Monoclinic Ag4Te3SeS2 from first principles

This crystal was derived from Ag2Te2S (C2/m) by replacing 25% of the Te by Se in an ordered pattern.

The geometry is from r2SCAN (VASP, 450 eV cutoff) under symmetry constraints. Values from PBEsol (VASP), the machine-learned potential PET-OMat-S and SG4 (VASP) follow a separate relaxation.

Computing times, on virtual CPUs of a shared AMD EPYC server
Method | k-points | One run
r2SCAN (VASP) | 8×5×8 | 3.7 min on 12 CPUs
PBEsol (VASP) | 8×5×8 | 3.5 min on 4 CPUs
SG4 (VASP) | 8×5×8 | 2.9 min on 6 CPUs
PET-OMat-S | n/a | under 1 s on 1 CPU
One run is the wall time to compute the 10-atom cell from scratch, at fixed geometry with those k-points, plus any analysis of its bands, orbitals and charges, which differs between methods.

The formation energy's elemental references include the S8 molecule. SG4 is a GGA for solids, built on the semiclassical atom's expansion to fourth order. The density of states is a broadened average over interpolated bands, and can be 20% or more from the value at the Fermi level itself.

Method | Formation energy (eV/atom) | Volume per atom (Å³) | Bulk modulus (GPa) | Density of states within 0.4 eV of E_F (states/eV per atom)
r2SCAN | −0.025 | 26.26 | n/a | 0.38
PBEsol | 0.021 | 25.04 | n/a | 0.38
PET-OMat-S | −0.006 | 26.92 | 41 | n/a
SG4 | 0.048 | 24.82 | n/a | 0.38

It has no band gap in r2SCAN, and the states at the Fermi level are mainly Te p and Ag d.

At 0 K, PET-OMat-S finds no imaginary vibration in a supercell of 20 atoms.

data_Ag4Te3SeS2
_symmetry_space_group_name_H-M 'Cm'
_symmetry_Int_Tables_number 8
_cell_length_a 16.955
_cell_length_b 4.26
_cell_length_c 7.275
_cell_angle_alpha 90
_cell_angle_beta 92.12
_cell_angle_gamma 90
loop_
_atom_site_label
_atom_site_fract_x
_atom_site_fract_y
_atom_site_fract_z
S1 0.3682 0 0.9602
S2 0.6332 0 0.0344
Ag1 0.0678 0 0.1202
Ag2 0.9348 0 0.8697
Ag3 0.3376 0 0.3232
Ag4 0.6577 0 0.6747
Se1 0.0509 0 0.6457
Te1 0.9528 0 0.3684
Te2 0.2739 0 0.7004
Te3 0.7231 0 0.303